Relaxed structures: BaPdZn2

Films of BaPdZn2 with (11-20) faces were cut to different thicknesses. Each has the bulk's composition, and bare surfaces. The in-plane lattice was held at the bulk's, and all atoms relaxed.

BaPdZn2 (R3m), relaxed in PBEsol:
{"group": "R3m", "cell": {"a": 4.423, "c": 16.651}, "sites": [["Ba", "3a", 0, 0, 0.0007], ["Pd", "3a", 0, 0, 0.189], ["Zn", "3a", 0, 0, 0.5123], ["Zn", "3a", 0, 0, 0.8118]]}

The (11-20) surface of BaPdZn2 (R3m), 4.4 Å film, relaxed in r2SCAN:
8
Lattice="7.6475 -0.028 0 -2.4337 5.7189 0 0 0 15.2087" pbc="T T F"
Ba 2.441 2.449 6.184
Zn -1.533 3.877 6.246
Zn 5.127 0.159 6.635
Pd 0.396 5.07 7.236
Pd 5.437 2.197 7.972
Zn 0.086 3.032 8.574
Zn 3.507 1.003 8.962
Ba 5.048 5.294 9.025

The (11-20) surface of BaPdZn2 (R3m), 4.4 Å film, relaxed in PBEsol:
8
Lattice="7.5425 0.0166 0 -2.3672 5.6322 0 0 0 15.2087" pbc="T T F"
Ba 2.451 2.433 6.206
Zn -1.555 3.843 6.251
Zn 5.1 0.162 6.642
Pd 0.414 5.006 7.208
Pd 5.368 2.198 8.001
Zn 0.146 2.97 8.566
Zn 3.4 1.035 8.957
Ba 5.038 5.258 9.002

The (11-20) surface of BaPdZn2 (R3m), 6.6 Å film, relaxed in r2SCAN:
12
Lattice="7.6475 -0.028 0 -2.4337 5.7189 0 0 0 17.4173" pbc="T T F"
Ba 2.515 2.796 6.166
Zn 4.946 0.665 6.642
Zn 6.358 2.954 6.557
Pd 0.349 4.938 6.659
Zn 3.362 0.498 8.709
Pd 5.158 2.291 8.709
Zn 0.16 3.468 8.709
Ba 5.221 5.614 8.709
Zn 4.946 0.665 10.776
Pd 0.349 4.938 10.758
Zn 6.358 2.954 10.86
Ba 2.515 2.796 11.251

The (11-20) surface of BaPdZn2 (R3m), 6.6 Å film, relaxed in PBEsol:
12
Lattice="7.5425 0.0166 0 -2.3672 5.6322 0 0 0 17.4173" pbc="T T F"
Ba 2.499 2.771 6.228
Zn 4.901 0.668 6.645
Zn 6.277 2.961 6.553
Pd 0.36 4.89 6.653
Zn 3.324 0.501 8.709
Pd 5.098 2.303 8.709
Zn 0.177 3.421 8.709
Ba 5.186 5.577 8.709
Zn 4.901 0.668 10.773
Pd 0.36 4.89 10.764
Zn 6.277 2.961 10.864
Ba 2.499 2.771 11.19

The (11-20) surface of BaPdZn2 (R3m), 8.8 Å film, relaxed in r2SCAN:
16
Lattice="7.6475 -0.028 0 -2.4337 5.7189 0 0 0 19.626" pbc="T T F"
Ba 2.476 2.788 6.187
Zn 6.347 2.968 6.54
Zn 4.919 0.657 6.578
Pd 0.329 4.955 6.658
Ba 0.022 0.001 8.579
Pd 5.22 2.208 8.676
Zn 3.599 0.238 8.787
Zn 0.031 3.548 8.773
Zn 6.206 3.083 10.839
Zn 5.072 0.675 10.853
Ba 2.629 2.846 11.047
Pd 0.18 5.081 10.95
Pd 5.37 2.081 12.968
Zn -0.122 3.53 13.048
Zn 3.74 0.122 13.086
Ba 5.083 5.633 13.439

The (11-20) surface of BaPdZn2 (R3m), 8.8 Å film, relaxed in PBEsol:
16
Lattice="7.5425 0.0166 0 -2.3672 5.6322 0 0 0 19.626" pbc="T T F"
Ba 2.464 2.752 6.284
Zn 6.282 2.967 6.539
Zn 4.882 0.653 6.585
Pd 0.345 4.907 6.666
Ba 0.018 0.005 8.592
Pd 5.15 2.224 8.671
Zn 3.534 0.267 8.792
Zn 0.055 3.497 8.782
Zn 5.01 0.689 10.844
Zn 6.121 3.092 10.834
Ba 2.606 2.829 11.034
Pd 0.195 5.032 10.955
Pd 5.3 2.099 12.96
Zn -0.073 3.461 13.041
Zn 3.695 0.143 13.087
Ba 5.052 5.577 13.342
